Relaxed structures: CdGeAs2

In CdGeAs2, one Ge atom in 8 was replaced by Si, Ga or In. All runs used one cell of 32 atoms, in which the atoms and the lattice relaxed.

Si substituting for Ge in CdGeAs2 (I-42d), 1 in 8, relaxed in r2SCAN:
{"group": "I-4", "cell": {"a": 8.456, "c": 22.454}, "sites": [["As", "8g", 0.0136, 0.2634, 0.8122], ["As", "8g", 0.0141, 0.7643, 0.5625], ["As", "8g", 0.015, 0.2658, 0.3135], ["As", "8g", 0.0151, 0.7701, 0.0603], ["Cd", "4e", 0, 0, 0.2515], ["Cd", "4f", 0, 0.5, 0.0002], ["Cd", "8g", 0.2478, 0.2495, 0.1242], ["Ge", "2b", 0, 0, 0.5], ["Ge", "2c", 0, 0.5, 0.25], ["Ge", "2d", 0, 0.5, 0.75], ["Ge", "8g", 0.248, 0.249, 0.8756], ["Si", "2a", 0, 0, 0]]}

Si substituting for Ge in CdGeAs2 (I-42d), 1 in 8, relaxed in PBEsol:
{"group": "I-4", "cell": {"a": 8.41, "c": 22.454}, "sites": [["As", "8g", 0.0119, 0.2617, 0.8122], ["As", "8g", 0.0123, 0.7626, 0.5626], ["As", "8g", 0.0132, 0.2641, 0.3135], ["As", "8g", 0.0135, 0.7684, 0.0603], ["Cd", "4e", 0, 0, 0.2515], ["Cd", "4f", 0, 0.5, 0.0001], ["Cd", "8g", 0.2476, 0.2495, 0.1242], ["Ge", "2b", 0, 0, 0.5], ["Ge", "2c", 0, 0.5, 0.25], ["Ge", "2d", 0, 0.5, 0.75], ["Ge", "8g", 0.2481, 0.2491, 0.8756], ["Si", "2a", 0, 0, 0]]}

In substituting for Ge in CdGeAs2 (I-42d), 1 in 8, relaxed in r2SCAN:
{"group": "I-4", "cell": {"a": 8.446, "c": 22.98}, "sites": [["As", "8g", 0.013, 0.2575, 0.3086], ["As", "8g", 0.0139, 0.7638, 0.5622], ["As", "8g", 0.0147, 0.2684, 0.8144], ["As", "8g", 0.0161, 0.7526, 0.0679], ["Cd", "4e", 0, 0, 0.2437], ["Cd", "4f", 0, 0.5, 0.0012], ["Cd", "8g", 0.2444, 0.7517, 0.3739], ["Ge", "2b", 0, 0, 0.5], ["Ge", "2c", 0, 0.5, 0.25], ["Ge", "2d", 0, 0.5, 0.75], ["Ge", "8g", 0.243, 0.2471, 0.3734], ["In", "2a", 0, 0, 0]]}

In substituting for Ge in CdGeAs2 (I-42d), 1 in 8, relaxed in PBEsol:
{"group": "I-4", "cell": {"a": 8.384, "c": 23.005}, "sites": [["As", "8g", 0.0121, 0.2556, 0.3085], ["As", "8g", 0.0122, 0.7621, 0.5621], ["As", "8g", 0.0127, 0.267, 0.8146], ["As", "8g", 0.0135, 0.7515, 0.0677], ["Cd", "4e", 0, 0, 0.2435], ["Cd", "4f", 0, 0.5, 0.0011], ["Cd", "8g", 0.2436, 0.7524, 0.3737], ["Ge", "2b", 0, 0, 0.5], ["Ge", "2c", 0, 0.5, 0.25], ["Ge", "2d", 0, 0.5, 0.75], ["Ge", "8g", 0.2434, 0.2472, 0.3737], ["In", "2a", 0, 0, 0]]}
